Tetragonal LaEuVPO8 from first principles

LaEuVPO8 was derived from LaEuV2O8 (I-4m2; itself made from EuVO4 by substitution) by replacing 50% of the V by P in an ordered pattern.

PBEsol: plane-wave DFT (VASP), gave the structure
PET-OMat-S: machine-learned potential, relaxed for itself
MS2: meta-GGA DFT (VASP), at the PBEsol geometry

Computing times, on virtual CPUs of a shared Intel Xeon server
Method | k-points | One run
PBEsol (VASP) | 6×6×6 | 2.8 min on 16 CPUs
MS2 (VASP) | 6×6×6 | 28 min on 4 CPUs
HSE06 (VASP) | 3×3×3 | 18 min on 16 CPUs
PET-OMat-S | n/a | under 1 s on 1 CPU
One run is the wall time to compute the 12-atom cell from scratch, at fixed geometry with those k-points, plus any analysis of its bands, orbitals and charges, which differs between methods.

PBEsol often misses the gap of magnetic compounds like this one. The formation energy's elemental references include orthorhombic P. PBEsol: Without U the 4f levels lie too near the Fermi level. MS2: Without U the 4f levels lie too near the Fermi level. The spins were started parallel, and another order may lie lower. The k-mesh alone can make changes of about 3% in the density of states, so its trend here is hardly resolved.

data_LaEuVPO8
_symmetry_space_group_name_H-M 'I-4m2'
_symmetry_Int_Tables_number 119
_cell_length_a 7.259
_cell_length_b 7.259
_cell_length_c 6.308
_cell_angle_alpha 90
_cell_angle_beta 90
_cell_angle_gamma 90
loop_
_atom_site_label
_atom_site_fract_x
_atom_site_fract_y
_atom_site_fract_z
O1 0 0.322 0.4269
O2 0.1707 0 0.1496
P1 0 0 0
V1 0 0.5 0.25
La1 0 0 0.5
Eu1 0.5 0 0.25

Property | Method and value
Formation energy (eV/atom) | PBEsol gives −2.962
Spin moment per atom (μB) | PBEsol gives 0.50, MS2 gives 0.50
Volume per atom (Å³) | PBEsol gives 13.85, PET-OMat-S gives 14.60
Bulk modulus (GPa) | PET-OMat-S gives 96

It has no band gap in PBEsol, and the states at the Fermi level are mainly Eu f.

At 0 K, PET-OMat-S finds no imaginary vibration at the zone centre. Its PBEsol energy of mixing from LaEuV2O8 and LaEuP2O8 in the I-4m2 structure is +12 meV/atom.